Relaxed structures from a DFT study of interstitial Cl in C (Fd-3m)

They can include metastable forms, forms that only their symmetry keeps from distorting, and reference structures, such as a clean host or a free molecule. Many lattices were held, and may come from another functional.

A supercell with the defect (64 C and 1 Cl atoms, charge +1), relaxed in r2SCAN:
65
Lattice="0 0 7.1222 0 -7.1222 0 7.1222 0 0" pbc="T T T"
Cl 6.687 -7.121 0.437
C 4.004 -6.682 0.445
C 0.448 -3.113 0.443
C 3.974 -3.145 0.44
C 5.623 -1.537 0.385
C 2.239 -1.315 0.447
C 5.811 -4.864 0.464
C 2.288 -4.835 0.455
C 0.845 -6.376 0.676
C 4.895 -4.001 1.338
C 6.659 -2.257 1.312
C 3.108 -2.227 1.333
C 3.157 -5.763 1.353
C 1.361 -3.962 1.354
C 4.821 -0.473 1.351
C 1.496 -0.388 1.423
C 6.738 -5.583 1.5
C 4.023 -4.884 2.235
C 2.231 -3.092 2.231
C 5.785 -3.12 2.228
C 0.456 -1.306 2.216
C 3.979 -1.346 2.238
C 2.309 -6.653 2.296
C 5.772 -6.648 2.302
C 0.49 -4.797 2.321
C 4.886 -5.774 3.144
C 3.118 -3.998 3.121
C 6.684 -3.975 3.149
C 1.33 -2.213 3.113
C 4.888 -2.236 3.1
C 3.125 -0.438 3.143
C 6.678 -0.439 3.119
C 1.366 -5.764 3.157
C 0.455 -6.673 4.007
C 3.98 -6.682 3.998
C 2.238 -4.887 4.032
C 5.79 -4.894 4.015
C 0.44 -3.122 3.997
C 4.002 -3.122 4.005
C 5.77 -1.357 3.966
C 2.217 -1.329 4.005
C 6.668 -2.285 4.835
C 4.827 -0.467 4.814
C 3.118 -5.792 4.906
C 6.676 -5.806 4.884
C 1.33 -4.005 4.905
C 4.892 -4.029 4.892
C 3.091 -2.234 4.886
C 1.328 -0.446 4.891
C 5.7 -6.733 5.627
C 0.441 -1.426 5.684
C 2.232 -6.674 5.795
C 0.445 -4.903 5.803
C 4.01 -4.908 5.793
C 5.769 -3.158 5.762
C 2.218 -3.116 5.793
C 3.966 -1.357 5.757
C 6.447 -0.745 6.279
C 4.802 -2.323 6.633
C 4.907 -5.814 6.667
C 1.439 -5.695 6.683
C 3.126 -3.999 6.683
C 6.68 -4.007 6.675
C 1.32 -2.217 6.678
C 3.116 -0.448 6.668

A supercell with the defect (216 C and 1 Cl atoms, charge +1), relaxed in r2SCAN:
217
Lattice="0 0 10.6834 0 -10.6834 0 10.6834 0 0" pbc="T T T"
C 7.551 -10.253 0.438
C 5.797 -8.454 0.448
C 4.031 -6.653 0.45
C 7.57 -6.678 0.447
C 2.231 -4.887 0.446
C 5.776 -4.908 0.442
C 9.344 -4.905 0.441
C 7.509 -3.176 0.43
C 0.437 -3.126 0.432
C 4.005 -3.114 0.444
C 9.174 -1.546 0.378
C 5.778 -1.344 0.44
Cl 10.263 -0.003 0.423
C 4.026 -10.227 0.452
C 2.314 -8.375 0.462
C 9.378 -8.419 0.469
C 0.461 -6.659 0.455
C 2.248 -1.309 0.45
C 0.855 -9.926 0.687
C 6.681 -9.346 1.337
C 4.917 -7.553 1.342
C 8.462 -7.554 1.347
C 3.132 -5.766 1.342
C 6.677 -5.788 1.336
C 10.243 -5.778 1.341
C 1.337 -4 1.333
C 4.893 -4.007 1.335
C 8.443 -4.024 1.328
C 10.215 -2.264 1.307
C 3.122 -2.22 1.337
C 6.653 -2.246 1.33
C 8.377 -0.478 1.346
C 4.904 -0.443 1.338
C 3.175 -9.313 1.363
C 1.377 -7.508 1.365
C 1.509 -0.381 1.437
C 10.308 -9.136 1.51
C 5.793 -10.235 2.231
C 7.573 -8.453 2.232
C 4.041 -8.435 2.243
C 5.797 -6.67 2.23
C 9.356 -6.659 2.242
C 2.252 -6.641 2.243
C 0.449 -4.886 2.228
C 4.011 -4.885 2.229
C 7.564 -4.902 2.226
C 2.226 -3.105 2.222
C 5.778 -3.123 2.225
C 9.338 -3.129 2.222
C 7.534 -1.355 2.235
C 0.462 -1.303 2.224
C 4.019 -1.33 2.235
C 2.333 -10.205 2.313
C 9.339 -10.204 2.308
C 0.5 -8.341 2.338
C 4.915 -9.338 3.129
C 8.449 -9.328 3.15
C 6.683 -7.561 3.121
C 3.136 -7.549 3.132
C 1.345 -5.764 3.13
C 4.902 -5.779 3.12
C 8.458 -5.781 3.12
C 3.118 -3.996 3.117
C 6.675 -4.009 3.113
C 10.237 -4.004 3.115
C 1.339 -2.214 3.114
C 4.897 -2.226 3.117
C 8.453 -2.23 3.112
C 6.667 -0.446 3.124
C 10.246 -0.43 3.134
C 1.378 -9.313 3.171
C 10.254 -7.507 3.176
C 3.167 -0.431 3.163
C 0.462 -10.223 4.024
C 4.035 -10.231 4.034
C 7.56 -10.237 4.017
C 5.797 -8.452 4.013
C 2.252 -8.436 4.041
C 9.355 -8.436 4.031
C 4.017 -6.666 4.016
C 7.572 -6.674 4.01
C 0.454 -6.642 4.04
C 2.231 -4.883 4.011
C 5.788 -4.895 4.007
C 9.349 -4.894 4.007
C 0.445 -3.11 4
C 4.006 -3.112 4.006
C 7.564 -3.121 4.001
C 2.237 -1.326 4.014
C 5.782 -1.336 4.009
C 9.348 -1.336 4.003
C 3.134 -9.338 4.917
C 6.675 -9.346 4.902
C 10.244 -9.339 4.907
C 1.347 -7.551 4.918
C 4.903 -7.562 4.904
C 8.459 -7.56 4.907
C 3.12 -5.779 4.903
C 6.677 -5.788 4.896
C 10.242 -5.775 4.909
C 1.336 -4 4.895
C 4.895 -4.006 4.895
C 8.454 -4.012 4.888
C 3.117 -2.224 4.898
C 6.671 -2.231 4.888
C 10.236 -2.229 4.888
C 1.344 -0.44 4.903
C 4.901 -0.443 4.906
C 8.454 -0.447 4.892
C 2.233 -10.234 5.793
C 5.779 -10.24 5.783
C 9.346 -10.24 5.78
C 0.452 -8.452 5.796
C 4.015 -8.452 5.799
C 7.567 -8.456 5.787
C 2.233 -6.669 5.799
C 5.79 -6.677 5.79
C 9.349 -6.676 5.791
C 0.445 -4.899 5.783
C 4.007 -4.894 5.788
C 7.565 -4.903 5.782
C 2.227 -3.115 5.783
C 5.781 -3.12 5.781
C 9.342 -3.13 5.768
C 0.446 -1.339 5.777
C 4.004 -1.335 5.786
C 7.555 -1.344 5.769
C 8.442 -2.248 6.644
C 6.65 -0.451 6.649
C 8.45 -9.353 6.666
C 1.34 -9.348 6.679
C 4.898 -9.347 6.681
C 3.121 -7.563 6.686
C 6.678 -7.571 6.679
C 10.24 -7.568 6.68
C 1.337 -5.785 6.681
C 4.896 -5.788 6.678
C 8.455 -5.797 6.673
C 3.113 -4.006 6.676
C 6.668 -4.016 6.668
C 10.235 -4.029 6.653
C 1.333 -2.233 6.665
C 4.885 -2.23 6.67
C 10.232 -0.456 6.658
C 3.117 -0.445 6.677
C 7.522 -10.251 7.517
C 0.438 -3.158 7.523
C 7.553 -3.134 7.549
C 9.322 -1.369 7.509
C 0.446 -10.246 7.553
C 4.007 -10.238 7.567
C 2.229 -8.458 7.573
C 5.787 -8.459 7.568
C 9.348 -8.463 7.562
C 0.447 -6.68 7.57
C 4.009 -6.677 7.572
C 7.567 -6.687 7.566
C 2.227 -4.898 7.568
C 5.782 -4.904 7.564
C 9.343 -4.917 7.552
C 3.999 -3.119 7.564
C 2.227 -1.337 7.56
C 5.768 -1.344 7.55
C 6.67 -9.356 8.448
C 10.234 -9.373 8.436
C 1.331 -4.014 8.45
C 8.441 -4.041 8.433
C 10.223 -2.309 8.37
C 6.644 -2.247 8.432
C 1.329 -0.451 8.442
C 8.371 -0.477 8.352
C 3.124 -9.345 8.458
C 1.338 -7.568 8.462
C 4.902 -7.568 8.458
C 8.462 -7.577 8.459
C 3.117 -5.785 8.458
C 6.673 -5.8 8.453
C 10.238 -5.795 8.454
C 4.885 -4.013 8.452
C 3.111 -2.225 8.456
C 4.891 -0.448 8.451
C 9.247 -10.301 9.175
C 0.435 -1.441 9.228
C 5.782 -10.242 9.34
C 7.571 -8.469 9.345
C 5.79 -6.682 9.348
C 9.352 -6.683 9.348
C 0.445 -4.904 9.342
C 4.003 -4.897 9.347
C 7.555 -4.918 9.339
C 9.32 -3.174 9.307
C 2.222 -3.114 9.346
C 5.767 -3.132 9.338
C 7.514 -1.369 9.306
C 4.006 -1.335 9.344
C 2.242 -10.232 9.356
C 0.451 -8.46 9.367
C 4.019 -8.45 9.352
C 2.235 -6.669 9.353
C 9.998 -0.755 9.827
C 8.461 -9.379 10.223
C 4.907 -9.344 10.239
C 1.455 -9.242 10.25
C 6.684 -7.573 10.239
C 10.252 -7.556 10.248
C 3.161 -7.525 10.247
C 1.343 -5.779 10.24
C 4.901 -5.784 10.24
C 8.456 -5.796 10.235
C 3.114 -4.002 10.237
C 6.644 -4.041 10.23
C 10.229 -4.024 10.223
C 8.346 -2.341 10.184
C 1.317 -2.222 10.234
C 4.888 -2.23 10.233
C 6.66 -0.46 10.223
C 3.131 -0.436 10.239

A supercell with the defect (64 C and 1 Cl atoms, charge +1), relaxed in HSE06 with r2SCAN's correction to the forces for the k-mesh:
65
Lattice="0 0 7.0868 0 -7.0868 0 7.0868 0 0" pbc="T T T"
Cl 6.656 -7.086 0.435
C 3.99 -6.649 0.44
C 0.452 -3.099 0.438
C 3.959 -3.13 0.436
C 5.6 -1.53 0.379
C 2.232 -1.308 0.442
C 2.282 -4.812 0.451
C 5.788 -4.842 0.458
C 0.841 -6.339 0.675
C 3.144 -5.734 1.345
C 4.874 -3.98 1.33
C 1.358 -3.942 1.346
C 3.096 -2.214 1.325
C 6.63 -2.243 1.305
C 4.804 -0.469 1.343
C 1.488 -0.386 1.416
C 6.711 -5.555 1.492
C 4.009 -4.86 2.222
C 2.226 -3.077 2.218
C 5.762 -3.105 2.214
C 0.459 -1.3 2.2
C 3.965 -1.34 2.224
C 2.303 -6.619 2.282
C 5.749 -6.616 2.284
C 0.496 -4.772 2.309
C 1.364 -5.734 3.14
C 4.865 -5.744 3.127
C 3.106 -3.977 3.105
C 6.653 -3.954 3.133
C 1.327 -2.2 3.097
C 4.867 -2.225 3.084
C 3.114 -0.436 3.126
C 6.648 -0.436 3.102
C 5.747 -1.35 3.945
C 0.458 -6.64 3.984
C 3.966 -6.648 3.975
C 2.233 -4.862 4.01
C 5.767 -4.87 3.992
C 0.444 -3.106 3.975
C 3.987 -3.107 3.982
C 2.212 -1.323 3.983
C 6.638 -2.272 4.81
C 4.807 -0.465 4.789
C 3.106 -5.762 4.88
C 6.647 -5.776 4.859
C 1.327 -3.983 4.879
C 4.871 -4.008 4.866
C 3.079 -2.222 4.859
C 1.325 -0.443 4.867
C 5.676 -6.698 5.6
C 5.745 -3.142 5.731
C 0.445 -1.421 5.654
C 3.952 -1.35 5.725
C 2.225 -6.641 5.764
C 0.448 -4.878 5.77
C 3.995 -4.884 5.762
C 2.213 -3.101 5.762
C 6.414 -0.745 6.25
C 4.888 -5.784 6.633
C 1.434 -5.663 6.646
C 3.114 -3.978 6.648
C 6.651 -3.986 6.64
C 4.779 -2.312 6.597
C 1.318 -2.206 6.644
C 3.104 -0.444 6.634

A supercell with the defect (64 C and 1 Cl atoms, charge +1), relaxed in PBEsol with r2SCAN's correction to the forces for the k-mesh:
65
Lattice="0 0 7.1099 0 -7.1099 0 7.1099 0 0" pbc="T T T"
C 4.003 -6.671 0.442
C 0.453 -3.109 0.439
C 3.971 -3.141 0.438
C 5.617 -1.538 0.384
C 2.24 -1.313 0.443
Cl 6.672 0 0.442
C 5.806 -4.857 0.46
C 2.289 -4.828 0.453
C 0.851 -6.359 0.677
C 3.154 -5.753 1.35
C 4.89 -3.993 1.335
C 6.651 -2.251 1.31
C 3.106 -2.222 1.329
C 4.817 -0.471 1.349
C 1.363 -3.955 1.351
C 1.495 -0.389 1.419
C 6.729 -5.57 1.497
C 4.021 -4.875 2.229
C 2.233 -3.087 2.225
C 5.78 -3.115 2.222
C 0.46 -1.304 2.207
C 3.977 -1.345 2.232
C 2.311 -6.641 2.29
C 5.766 -6.637 2.294
C 0.497 -4.787 2.317
C 4.88 -5.762 3.138
C 3.116 -3.99 3.115
C 6.674 -3.966 3.144
C 1.331 -2.208 3.107
C 4.882 -2.232 3.094
C 3.124 -0.438 3.137
C 6.67 -0.437 3.113
C 1.368 -5.752 3.15
C 0.46 -6.662 3.997
C 3.978 -6.67 3.988
C 2.24 -4.878 4.023
C 5.786 -4.885 4.006
C 0.446 -3.116 3.988
C 4 -3.117 3.996
C 5.766 -1.355 3.958
C 2.219 -1.327 3.995
C 6.659 -2.279 4.826
C 4.822 -0.467 4.805
C 3.117 -5.78 4.896
C 6.669 -5.793 4.875
C 1.331 -3.996 4.895
C 4.886 -4.021 4.882
C 3.089 -2.229 4.875
C 1.33 -0.444 4.882
C 5.696 -6.718 5.617
C 5.765 -3.152 5.749
C 0.45 -1.424 5.672
C 3.965 -1.355 5.744
C 2.233 -6.664 5.781
C 0.45 -4.895 5.788
C 4.009 -4.9 5.781
C 2.22 -3.111 5.781
C 6.435 -0.747 6.263
C 4.795 -2.32 6.618
C 4.905 -5.803 6.655
C 1.439 -5.683 6.665
C 3.124 -3.992 6.669
C 6.673 -3.999 6.662
C 1.323 -2.212 6.666
C 3.115 -0.445 6.655
